Relaxed structures: La5ZnPb3

Biaxial strain was applied to La5ZnPb3 in the (0001) plane. Positive strain is tensile. The atoms and the rest of the lattice relaxed, so that the only stress is the imposed one.

La5ZnPb3 (P63/mcm), relaxed in r2SCAN:
{"group": "P6_3/mcm", "cell": {"a": 9.824, "c": 6.983}, "sites": [["La", "4d", "1/3", "2/3", 0], ["La", "6g", 0, 0.2658, 0.25], ["Pb", "6g", 0, 0.3783, 0.75], ["Zn", "2b", 0, 0, 0]]}

La5ZnPb3 (P63/mcm), relaxed in PBEsol:
{"group": "P6_3/mcm", "cell": {"a": 9.736, "c": 6.73}, "sites": [["La", "4d", "1/3", "2/3", 0], ["La", "6g", 0, 0.2736, 0.25], ["Pb", "6g", 0, 0.3734, 0.75], ["Zn", "2b", 0, 0, 0]]}

La5ZnPb3 (P63/mcm), relaxed in r2SCAN+rVV10:
{"group": "P6_3/mcm", "cell": {"a": 9.786, "c": 6.902}, "sites": [["La", "4d", "1/3", "2/3", 0], ["La", "6g", 0, 0.2673, 0.25], ["Pb", "6g", 0, 0.3772, 0.75], ["Zn", "2b", 0, 0, 0]]}

La5ZnPb3 (P63/mcm), -1.6% biaxial strain in the (0001) plane, relaxed in r2SCAN:
{"group": "P6_3/mcm", "cell": {"a": 9.666, "c": 7.107}, "sites": [["La", "4d", "1/3", "2/3", 0], ["La", "6g", 0, 0.264, 0.25], ["Pb", "6g", 0, 0.3816, 0.75], ["Zn", "2b", 0, 0, 0]]}

La5ZnPb3 (P63/mcm), -1.6% biaxial strain in the (0001) plane, relaxed in PBEsol:
{"group": "P6_3/mcm", "cell": {"a": 9.58, "c": 6.824}, "sites": [["La", "4d", "1/3", "2/3", 0], ["La", "6g", 0, 0.2725, 0.25], ["Pb", "6g", 0, 0.3756, 0.75], ["Zn", "2b", 0, 0, 0]]}

La5ZnPb3 (P63/mcm), -1.6% biaxial strain in the (0001) plane, relaxed in r2SCAN+rVV10:
{"group": "P6_3/mcm", "cell": {"a": 9.63, "c": 7.02}, "sites": [["La", "4d", "1/3", "2/3", 0], ["La", "6g", 0, 0.2654, 0.25], ["Pb", "6g", 0, 0.3804, 0.75], ["Zn", "2b", 0, 0, 0]]}

La5ZnPb3 (P63/mcm), -0.8% biaxial strain in the (0001) plane, relaxed in r2SCAN:
{"group": "P6_3/mcm", "cell": {"a": 9.744, "c": 7.041}, "sites": [["La", "4d", "1/3", "2/3", 0], ["La", "6g", 0, 0.265, 0.25], ["Pb", "6g", 0, 0.3799, 0.75], ["Zn", "2b", 0, 0, 0]]}

La5ZnPb3 (P63/mcm), -0.8% biaxial strain in the (0001) plane, relaxed in PBEsol:
{"group": "P6_3/mcm", "cell": {"a": 9.658, "c": 6.773}, "sites": [["La", "4d", "1/3", "2/3", 0], ["La", "6g", 0, 0.2732, 0.25], ["Pb", "6g", 0, 0.3744, 0.75], ["Zn", "2b", 0, 0, 0]]}

La5ZnPb3 (P63/mcm), -0.8% biaxial strain in the (0001) plane, relaxed in r2SCAN+rVV10:
{"group": "P6_3/mcm", "cell": {"a": 9.708, "c": 6.958}, "sites": [["La", "4d", "1/3", "2/3", 0], ["La", "6g", 0, 0.2664, 0.25], ["Pb", "6g", 0, 0.3787, 0.75], ["Zn", "2b", 0, 0, 0]]}

La5ZnPb3 (P63/mcm), +0.8% biaxial strain in the (0001) plane, relaxed in r2SCAN:
{"group": "P6_3/mcm", "cell": {"a": 9.901, "c": 6.93}, "sites": [["La", "4d", "1/3", "2/3", 0], ["La", "6g", 0, 0.2665, 0.25], ["Pb", "6g", 0, 0.377, 0.75], ["Zn", "2b", 0, 0, 0]]}

La5ZnPb3 (P63/mcm), +0.8% biaxial strain in the (0001) plane, relaxed in PBEsol:
{"group": "P6_3/mcm", "cell": {"a": 9.814, "c": 6.692}, "sites": [["La", "4d", "1/3", "2/3", 0], ["La", "6g", 0, 0.2739, 0.25], ["Pb", "6g", 0, 0.3726, 0.75], ["Zn", "2b", 0, 0, 0]]}

La5ZnPb3 (P63/mcm), +0.8% biaxial strain in the (0001) plane, relaxed in r2SCAN+rVV10:
{"group": "P6_3/mcm", "cell": {"a": 9.865, "c": 6.852}, "sites": [["La", "4d", "1/3", "2/3", 0], ["La", "6g", 0, 0.2681, 0.25], ["Pb", "6g", 0, 0.3759, 0.75], ["Zn", "2b", 0, 0, 0]]}

La5ZnPb3 (P63/mcm), +1.6% biaxial strain in the (0001) plane, relaxed in r2SCAN:
{"group": "P6_3/mcm", "cell": {"a": 9.98, "c": 6.882}, "sites": [["La", "4d", "1/3", "2/3", 0], ["La", "6g", 0, 0.2671, 0.25], ["Pb", "6g", 0, 0.3757, 0.75], ["Zn", "2b", 0, 0, 0]]}

La5ZnPb3 (P63/mcm), +1.6% biaxial strain in the (0001) plane, relaxed in PBEsol:
{"group": "P6_3/mcm", "cell": {"a": 9.891, "c": 6.658}, "sites": [["La", "4d", "1/3", "2/3", 0], ["La", "6g", 0, 0.274, 0.25], ["Pb", "6g", 0, 0.3719, 0.75], ["Zn", "2b", 0, 0, 0]]}

La5ZnPb3 (P63/mcm), +1.6% biaxial strain in the (0001) plane, relaxed in r2SCAN+rVV10:
{"group": "P6_3/mcm", "cell": {"a": 9.943, "c": 6.807}, "sites": [["La", "4d", "1/3", "2/3", 0], ["La", "6g", 0, 0.2686, 0.25], ["Pb", "6g", 0, 0.3747, 0.75], ["Zn", "2b", 0, 0, 0]]}

La5ZnPb3 (P63/mcm), +1.6% biaxial strain in the (0001) plane, other dimensions held, relaxed in r2SCAN:
{"group": "P6_3/mcm", "cell": {"a": 9.98, "c": 6.982}, "sites": [["La", "4d", "1/3", "2/3", 0], ["La", "6g", 0, 0.2656, 0.25], ["Pb", "6g", 0, 0.377, 0.75], ["Zn", "2b", 0, 0, 0]]}

La5ZnPb3 (P63/mcm), +1.6% biaxial strain in the (0001) plane, other dimensions held, relaxed in PBEsol:
{"group": "P6_3/mcm", "cell": {"a": 9.891, "c": 6.73}, "sites": [["La", "4d", "1/3", "2/3", 0], ["La", "6g", 0, 0.2727, 0.25], ["Pb", "6g", 0, 0.3728, 0.75], ["Zn", "2b", 0, 0, 0]]}

La5ZnPb3 (P63/mcm), +1.6% biaxial strain in the (0001) plane, other dimensions held, relaxed in r2SCAN+rVV10:
{"group": "P6_3/mcm", "cell": {"a": 9.943, "c": 6.902}, "sites": [["La", "4d", "1/3", "2/3", 0], ["La", "6g", 0, 0.2671, 0.25], ["Pb", "6g", 0, 0.3761, 0.75], ["Zn", "2b", 0, 0, 0]]}
